Relaxed structures: Sn4GeSi3

In Sn4GeSi3, every Si atom was replaced by C or Pb. Each began in the structure of Sn4GeSi3, and the atoms and the lattice relaxed within its symmetry.

Sn4GeSi3 (P3m1), unstable to distortion according to a learned potential, relaxed in r2SCAN (VASP):
{"group": "P3m1", "cell": {"a": 4.212, "c": 14.268}, "sites": [["Ge", "1a", 0, 0, 0.7729], ["Si", "1a", 0, 0, 0.2732], ["Si", "1c", "2/3", "1/3", 0.2279], ["Si", "1c", "2/3", "1/3", 0.724], ["Sn", "1a", 0, 0, 0.4553], ["Sn", "1a", 0, 0, 0.9589], ["Sn", "1c", "2/3", "1/3", 0.0456], ["Sn", "1c", "2/3", "1/3", 0.5421]]}

Sn4GeSi3 (P3m1), unstable to distortion according to a learned potential, relaxed in PBEsol (VASP):
{"group": "P3m1", "cell": {"a": 4.181, "c": 14.261}, "sites": [["Ge", "1a", 0, 0, 0.7723], ["Si", "1a", 0, 0, 0.272], ["Si", "1c", "2/3", "1/3", 0.2291], ["Si", "1c", "2/3", "1/3", 0.7246], ["Sn", "1a", 0, 0, 0.4538], ["Sn", "1a", 0, 0, 0.9579], ["Sn", "1c", "2/3", "1/3", 0.0471], ["Sn", "1c", "2/3", "1/3", 0.5431]]}

Sn4GePb3 (P3m1), unstable to distortion according to a learned potential, relaxed in PBEsol (VASP):
{"group": "P3m1", "cell": {"a": 4.624, "c": 15.329}, "sites": [["Ge", "1a", 0, 0, 0.7827], ["Pb", "1a", 0, 0, 0.2877], ["Pb", "1c", "2/3", "1/3", 0.2076], ["Pb", "1c", "2/3", "1/3", 0.7301], ["Sn", "1a", 0, 0, 0.4777], ["Sn", "1a", 0, 0, 0.9568], ["Sn", "1c", "2/3", "1/3", 0.0184], ["Sn", "1c", "2/3", "1/3", 0.5389]]}
